Computed properties of WTi2Al3 (Amm2)

WTi2Al3 was built from WTi2Si3 (Amm2; itself made from TiSi2 by substitution) by replacing Si by Al.

Structure relaxed by r2SCAN in the program VASP. Also run on that structure: RPA@r2SCAN (VASP). Relaxed separately: PBEsol (VASP) and the machine-learned potential PET-OMat-S.

Computing times, on virtual CPUs of a shared Intel Xeon server
Method | k-points | One run
r2SCAN (VASP) | 9×10×9 | not given
r2SCAN (GPAW) | 9×10×9 | 4.2 min on 8 CPUs
PBEsol (VASP) | 9×10×9 | not given
TASK (VASP) | 9×10×9 | not given
RPA@r2SCAN (VASP) | n/a | not given
PET-OMat-S | n/a | under 1 s on 1 CPU
One run is the wall time to compute the 6-atom cell from scratch, at fixed geometry with those k-points, plus any analysis of its bands, orbitals and charges, which differs between methods. The RPA's time for a cell covers about twenty starts of its program, on the primitive cell and several k-meshes, which count as one run.

The cell's proportions changed by 23% as it relaxed. The RPA's numerical error is about 5 meV per atom in a crystal with a clear gap and 15 in one without, or at times three times that, so it doesn't resolve smaller differences. The density of states is a broadened average over interpolated bands, and can be 20% or more from the value at the Fermi level itself.

Orthorhombic, Amm2 (No. 38), with a = 4.030 Å, b = 3.748 Å, c = 12.426 Å
Al 2b (1/2, 0, 0.4144), 2a (0, 0, 0.5854), 2a (0, 0, 0.2490)
Ti 2b (1/2, 0, 0.0849), 2a (0, 0, 0.9131)
W 2b (1/2, 0, 0.7531)

At 0 K, PET-OMat-S finds no imaginary vibration in a supercell of 48 atoms.

Formation energy (eV/atom): r2SCAN gives −0.271, PBEsol gives −0.236, RPA@r2SCAN gives −0.221, PET-OMat-S gives −0.247
Volume per atom (Å³): r2SCAN gives 15.64, PBEsol gives 15.43, PET-OMat-S gives 15.86
Bulk modulus (GPa): PET-OMat-S gives 134
Density of states at E_F (states/eV per atom): r2SCAN gives 0.63, PBEsol gives 0.70

It has no band gap in r2SCAN, and the states at the Fermi level are mainly Ti d and W d.